Relaxed structures: Ga2AlP3

Biaxial strain was applied to Ga2AlP3 in the (0001) plane. Positive strain is tensile. Indices refer to the conventional cell of the ordered crystal (P3m1). On the cubic axes of the simpler crystal in which Al and Ga aren't told apart, (0001) is of the type {111}. The atoms and the rest of the lattice relaxed, so that the only stress is the imposed one.

Ga2AlP3 (P3m1), -1% biaxial strain in the (0001) plane, relaxed in r2SCAN (VASP):
{"group": "P3m1", "cell": {"a": 3.821, "c": 9.494}, "sites": [["Al", "1a", 0, 0, 0.9996], ["Ga", "1b", "1/3", "2/3", 0.3331], ["Ga", "1c", "2/3", "1/3", 0.6654], ["P", "1a", 0, 0, 0.7505], ["P", "1b", "1/3", "2/3", 0.0841], ["P", "1c", "2/3", "1/3", 0.4173]]}

Ga2AlP3 (P3m1), -1% biaxial strain in the (0001) plane, relaxed in PBEsol+D3(BJ) (GPAW):
{"group": "P3m1", "cell": {"a": 3.808, "c": 9.469}, "sites": [["Al", "1a", 0, 0, 0.9996], ["Ga", "1b", "1/3", "2/3", 0.3323], ["Ga", "1c", "2/3", "1/3", 0.6658], ["P", "1a", 0, 0, 0.7517], ["P", "1b", "1/3", "2/3", 0.0832], ["P", "1c", "2/3", "1/3", 0.4175]]}

Ga2AlP3 (P3m1), +1% biaxial strain in the (0001) plane, relaxed in r2SCAN (VASP):
{"group": "P3m1", "cell": {"a": 3.898, "c": 9.409}, "sites": [["Al", "1a", 0, 0, 0.001], ["Ga", "1b", "1/3", "2/3", 0.3342], ["Ga", "1c", "2/3", "1/3", 0.6669], ["P", "1a", 0, 0, 0.7494], ["P", "1b", "1/3", "2/3", 0.0823], ["P", "1c", "2/3", "1/3", 0.4161]]}

Ga2AlP3 (P3m1), +1% biaxial strain in the (0001) plane, relaxed in PBEsol+D3(BJ) (GPAW):
{"group": "P3m1", "cell": {"a": 3.884, "c": 9.363}, "sites": [["Al", "1a", 0, 0, 0.0012], ["Ga", "1b", "1/3", "2/3", 0.3339], ["Ga", "1c", "2/3", "1/3", 0.6676], ["P", "1a", 0, 0, 0.7502], ["P", "1b", "1/3", "2/3", 0.0812], ["P", "1c", "2/3", "1/3", 0.4159]]}

Ga2AlP3 (P3m1), +2% biaxial strain in the (0001) plane, relaxed in r2SCAN (VASP):
{"group": "P3m1", "cell": {"a": 3.937, "c": 9.369}, "sites": [["Al", "1a", 0, 0, 0.0016], ["Ga", "1b", "1/3", "2/3", 0.3347], ["Ga", "1c", "2/3", "1/3", 0.6676], ["P", "1a", 0, 0, 0.749], ["P", "1b", "1/3", "2/3", 0.0816], ["P", "1c", "2/3", "1/3", 0.4156]]}

Ga2AlP3 (P3m1), +2% biaxial strain in the (0001) plane, relaxed in PBEsol+D3(BJ) (GPAW):
{"group": "P3m1", "cell": {"a": 3.923, "c": 9.313}, "sites": [["Al", "1a", 0, 0, 0.002], ["Ga", "1b", "1/3", "2/3", 0.3346], ["Ga", "1c", "2/3", "1/3", 0.6684], ["P", "1a", 0, 0, 0.7495], ["P", "1b", "1/3", "2/3", 0.0803], ["P", "1c", "2/3", "1/3", 0.4152]]}

Ga2AlP3 (P3m1), +2% biaxial strain in the (0001) plane, other dimensions held, relaxed in r2SCAN (VASP):
{"group": "P3m1", "cell": {"a": 3.937, "c": 9.45}, "sites": [["Al", "1a", 0, 0, 0.0012], ["Ga", "1b", "1/3", "2/3", 0.3343], ["Ga", "1c", "2/3", "1/3", 0.6672], ["P", "1a", 0, 0, 0.7493], ["P", "1b", "1/3", "2/3", 0.082], ["P", "1c", "2/3", "1/3", 0.416]]}

Ga2AlP3 (P3m1), +2% biaxial strain in the (0001) plane, other dimensions held, relaxed in PBEsol+D3(BJ) (GPAW):
{"group": "P3m1", "cell": {"a": 3.923, "c": 9.415}, "sites": [["Al", "1a", 0, 0, 0.0014], ["Ga", "1b", "1/3", "2/3", 0.334], ["Ga", "1c", "2/3", "1/3", 0.6677], ["P", "1a", 0, 0, 0.75], ["P", "1b", "1/3", "2/3", 0.081], ["P", "1c", "2/3", "1/3", 0.4158]]}
